Relaxed structures: K2Cd2STe2

In K2Cd2STe2, a fraction x of the Cd atoms was replaced by Zn. Every composition used one cell of 7 atoms with 2 of these sites, and the atoms and the lattice relaxed.

K2ZnCdSTe2 (Cm), relaxed in PBEsol:
{"group": "Cm", "cell": {"a": 14.195, "b": 4.391, "c": 8.181, "beta": 122.42}, "sites": [["Cd", "2a", 0.3142, 0.5, 0.9254], ["K", "2a", 0.0615, 0.5, 0.308], ["K", "2a", 0.4479, 0, 0.697], ["S", "2a", 0.0084, 0, 0.0058], ["Te", "2a", 0.1765, 0, 0.7241], ["Te", "2a", 0.3052, 0.5, 0.2682], ["Zn", "2a", 0.1863, 0, 0.0715]]}

K2Zn2STe2 (C2/m), relaxed in PBEsol:
{"group": "C2/m", "cell": {"a": 13.682, "b": 4.289, "c": 8.143, "beta": 121.97}, "sites": [["K", "4i", 0.0559, 0.5, 0.3078], ["S", "2a", 0, 0, 0], ["Te", "4i", 0.19, 0, 0.7384], ["Zn", "4i", 0.1845, 0, 0.0695]]}
